Relaxed structures: Ni4InSb

Films of Ni4InSb were cut with (010) or (110) faces. Each has the bulk's composition, and bare surfaces. Indices refer to the conventional cell of the ordered crystal (Cmcm). The in-plane lattice was held at the bulk's, and all atoms relaxed.

Ni4InSb (Cmcm), relaxed in PBEsol (VASP):
{"group": "Cmcm", "cell": {"a": 3.725, "b": 17.458, "c": 5.119}, "sites": [["In", "4c", 0, 0.2707, 0.75], ["Ni", "4a", 0, 0, 0], ["Ni", "4c", 0, 0.4296, 0.75], ["Ni", "8f", 0, 0.1421, 0.0145], ["Sb", "4c", 0, 0.4191, 0.25]]}

The (010) surface of Ni4InSb (Cmcm), 8.7 Å film, relaxed in r2SCAN (VASP):
12
Lattice="5.1341 0 0 0 3.7443 0 0 0 21.0081" pbc="T T F"
In 1.284 0 6.633
Ni 0.087 1.872 8.039
Ni 2.48 1.872 8.039
Sb 3.851 0 9.001
Ni 1.284 0 9.365
Ni 0 1.872 10.504
Ni 2.567 1.872 10.504
Ni 3.851 0 11.643
Sb 1.284 0 12.007
Ni 2.654 1.872 12.969
Ni 5.047 1.872 12.969
In 3.851 0 14.375

The (010) surface of Ni4InSb (Cmcm), 8.7 Å film, relaxed in PBEsol (VASP):
12
Lattice="5.1187 0 0 0 3.7254 0 0 0 21.0081" pbc="T T F"
In 1.28 0 6.647
Ni 0.084 1.863 8.039
Ni 2.476 1.863 8.039
Sb 3.839 0 9.014
Ni 1.28 0 9.361
Ni 0 1.863 10.504
Ni 2.559 1.863 10.504
Ni 3.839 0 11.647
Sb 1.28 0 11.994
Ni 2.643 1.863 12.969
Ni 5.035 1.863 12.969
In 3.839 0 14.361

The (110) surface of Ni4InSb (Cmcm), 10.9 Å film, relaxed in r2SCAN (VASP):
36
Lattice="5.1341 0 0 0 8.9697 0 0 0 23.4159" pbc="T T F"
Sb 1.284 0.664 6.482
Ni 3.851 0.808 6.706
In 3.851 3.528 7.122
Ni 0.034 5.74 7.605
Ni 2.533 5.74 7.605
Ni 2.587 8.142 8.07
Ni 5.114 8.142 8.07
Ni 2.598 1.653 8.548
Ni 5.103 1.653 8.548
In 1.284 3.88 9.015
Sb 3.851 6.432 9.6
Ni 1.284 6.582 9.605
Ni 3.851 0.066 10.178
Sb 1.284 0.199 10.162
In 3.851 2.748 10.697
Ni 0.059 4.957 11.173
Ni 2.508 4.957 11.173
Ni 0 7.408 11.708
Ni 2.567 7.408 11.708
Ni 2.626 0.89 12.243
Ni 5.075 0.89 12.243
In 1.284 3.098 12.719
Ni 1.284 5.78 13.238
Sb 3.851 5.648 13.254
Ni 3.851 8.235 13.811
Sb 1.284 8.384 13.816
In 3.851 1.967 14.401
Ni 0.031 4.193 14.868
Ni 2.536 4.193 14.868
Ni 0.02 6.675 15.345
Ni 2.547 6.675 15.345
Ni 2.601 0.106 15.811
Ni 5.1 0.106 15.811
In 1.284 2.319 16.294
Ni 1.284 5.039 16.71
Sb 3.851 5.182 16.934

The (110) surface of Ni4InSb (Cmcm), 10.9 Å film, relaxed in PBEsol (VASP):
36
Lattice="5.1187 0 0 0 8.9254 0 0 0 23.4159" pbc="T T F"
Sb 1.28 0.689 6.514
Ni 3.839 0.813 6.728
In 3.839 3.514 7.155
Ni 0.038 5.713 7.619
Ni 2.522 5.713 7.619
Ni 2.58 8.101 8.077
Ni 5.098 8.101 8.077
Ni 2.593 1.651 8.572
Ni 5.085 1.651 8.572
In 1.28 3.862 9.035
Sb 3.839 6.395 9.61
Ni 1.28 6.551 9.614
Ni 3.839 0.063 10.179
Sb 1.28 0.198 10.168
In 3.839 2.739 10.707
Ni 0.062 4.932 11.179
Ni 2.498 4.932 11.179
Ni 0 7.371 11.708
Ni 2.559 7.371 11.708
Ni 2.621 0.886 12.237
Ni 5.057 0.886 12.237
In 1.28 3.078 12.709
Sb 3.839 5.62 13.248
Ni 1.28 5.755 13.237
Ni 3.839 8.192 13.802
Sb 1.28 8.348 13.806
In 3.839 1.956 14.38
Ni 0.034 4.167 14.844
Ni 2.525 4.167 14.844
Ni 0.021 6.642 15.339
Ni 2.539 6.642 15.339
Ni 2.597 0.105 15.797
Ni 5.081 0.105 15.797
In 1.28 2.304 16.261
Ni 1.28 5.005 16.688
Sb 3.839 5.129 16.902
